Relaxed structures: Ta2Nb

One point defect at a time was put into Ta2Nb: Nb vacancy; Ta vacancy; O interstitial. The perfect cell has 27 atoms. Its lattice was held, and the atoms relaxed.

A neutral Nb vacancy in Ta2Nb (I4/mmm), 27-atom cell, relaxed in r2SCAN:
{"group": "I4/mmm", "cell": {"a": 9.914, "c": 9.906}, "sites": [["Nb", "8h", 0.17, 0.17, 0.5], ["Nb", "8i", 0, 0.341, 0], ["Ta", "4e", 0, 0, 0.3424], ["Ta", "16m", 0.1604, 0.1604, 0.1599], ["Ta", "16n", 0, 0.3293, 0.3307]]}

A neutral Nb vacancy in Ta2Nb (I4/mmm), 27-atom cell, relaxed in PBEsol:
{"group": "I4/mmm", "cell": {"a": 9.839, "c": 9.829}, "sites": [["Nb", "8h", 0.1697, 0.1697, 0.5], ["Nb", "8i", 0, 0.3404, 0], ["Ta", "4e", 0, 0, 0.3417], ["Ta", "16m", 0.161, 0.161, 0.1601], ["Ta", "16n", 0, 0.3297, 0.3311]]}

A neutral Ta vacancy in Ta2Nb (I4/mmm), 27-atom cell, relaxed in r2SCAN:
{"group": "I4mm", "cell": {"a": 9.914, "c": 9.906}, "sites": [["Nb", "2a", 0, 0, 0.6591], ["Nb", "8c", 0.1587, 0.1587, 0.159], ["Nb", "8d", 0, 0.3295, 0.671], ["Ta", "2a", 0, 0, 0.3434], ["Ta", "8c", 0.1609, 0.1609, 0.8389], ["Ta", "8c", 0.1712, 0.1712, 0.5012], ["Ta", "8d", 0, 0.3288, 0.3278], ["Ta", "8d", 0, 0.3429, 0.001]]}

A neutral Ta vacancy in Ta2Nb (I4/mmm), 27-atom cell, relaxed in PBEsol:
{"group": "I4mm", "cell": {"a": 9.839, "c": 9.829}, "sites": [["Nb", "2a", 0, 0, 0.6592], ["Nb", "8c", 0.1595, 0.1595, 0.1598], ["Nb", "8d", 0, 0.3297, 0.6706], ["Ta", "2a", 0, 0, 0.3425], ["Ta", "8c", 0.1611, 0.1611, 0.8384], ["Ta", "8c", 0.1708, 0.1708, 0.5011], ["Ta", "8d", 0, 0.3292, 0.3281], ["Ta", "8d", 0, 0.3424, 0.0011]]}

A neutral O interstitial in Ta2Nb (I4/mmm), 27-atom cell, relaxed in r2SCAN:
{"group": "Imm2", "cell": {"a": 9.914, "b": 9.914, "c": 9.906}, "sites": [["Nb", "2b", 0, 0.5, 0.6669], ["Nb", "4c", 0.1607, 0, 0.1616], ["Nb", "4d", 0, 0.1672, 0.6669], ["Nb", "8e", 0.1701, 0.3375, 0.1716], ["O", "2a", 0, 0, 0.9982], ["Ta", "2b", 0, 0.5, 0.0023], ["Ta", "2b", 0, 0.5, 0.3338], ["Ta", "4c", 0.1621, 0, 0.8381], ["Ta", "4c", 0.1655, 0, 0.5026], ["Ta", "4d", 0, 0.1678, 0.3344], ["Ta", "4d", 0, 0.2041, 0.0018], ["Ta", "8e", 0.1652, 0.3323, 0.5028], ["Ta", "8e", 0.1709, 0.3389, 0.8293]]}

A neutral O interstitial in Ta2Nb (I4/mmm), 27-atom cell, relaxed in PBEsol:
{"group": "Imm2", "cell": {"a": 9.839, "b": 9.839, "c": 9.829}, "sites": [["Nb", "2b", 0, 0.5, 0.6667], ["Nb", "4c", 0.1613, 0, 0.1623], ["Nb", "4d", 0, 0.1673, 0.6665], ["Nb", "8e", 0.1702, 0.3376, 0.1716], ["O", "2a", 0, 0, 0.9988], ["Ta", "2b", 0, 0.5, 0.0021], ["Ta", "2b", 0, 0.5, 0.3337], ["Ta", "4c", 0.1626, 0, 0.8377], ["Ta", "4c", 0.1657, 0, 0.5025], ["Ta", "4d", 0, 0.1679, 0.3346], ["Ta", "4d", 0, 0.2042, 0.0022], ["Ta", "8e", 0.165, 0.3322, 0.5026], ["Ta", "8e", 0.171, 0.3386, 0.8292]]}
